Relaxed structures: HfNbZrTiO8

Biaxial strain was applied to HfNbZrTiO8 in the (001) plane. Positive strain is tensile. The atoms and the rest of the lattice relaxed, so that the only stress is the imposed one.

HfNbZrTiO8 (I-4), +1.2% biaxial strain in the (001) plane, spin-polarized, relaxed in PBE (VASP):
{"group": "I-4", "cell": {"a": 5.1, "c": 10.428}, "sites": [["Hf", "2b", 0, 0, 0.5], ["Nb", "2a", 0, 0, 0], ["O", "8g", 0.1945, 0.7293, 0.0877], ["O", "8g", 0.1956, 0.2362, 0.6596], ["Ti", "2d", 0, 0.5, 0.75], ["Zr", "2c", 0, 0.5, 0.25]]}

HfNbZrTiO8 (I-4), +2.4% biaxial strain in the (001) plane, spin-polarized, relaxed in PBE (VASP):
{"group": "I-4", "cell": {"a": 5.16, "c": 10.347}, "sites": [["Hf", "2b", 0, 0, 0.5], ["Nb", "2a", 0, 0, 0], ["O", "8g", 0.19, 0.7289, 0.0875], ["O", "8g", 0.1907, 0.2329, 0.6599], ["Ti", "2d", 0, 0.5, 0.75], ["Zr", "2c", 0, 0.5, 0.25]]}

HfNbZrTiO8 (I-4), +3.6% biaxial strain in the (001) plane, spin-polarized, relaxed in PBE (VASP):
{"group": "I-4", "cell": {"a": 5.221, "c": 10.266}, "sites": [["Hf", "2b", 0, 0, 0.5], ["Nb", "2a", 0, 0, 0], ["O", "8g", 0.1845, 0.7288, 0.0876], ["O", "8g", 0.1848, 0.2294, 0.6599], ["Ti", "2d", 0, 0.5, 0.75], ["Zr", "2c", 0, 0.5, 0.25]]}

HfNbZrTiO8 (I-4), +3.6% biaxial strain in the (001) plane, other dimensions held, spin-polarized, relaxed in PBE (VASP):
{"group": "I-4", "cell": {"a": 5.221, "c": 10.509}, "sites": [["Hf", "2b", 0, 0, 0.5], ["Nb", "2a", 0, 0, 0], ["O", "8g", 0.1865, 0.7287, 0.0848], ["O", "8g", 0.187, 0.2281, 0.6623], ["Ti", "2d", 0, 0.5, 0.75], ["Zr", "2c", 0, 0.5, 0.25]]}
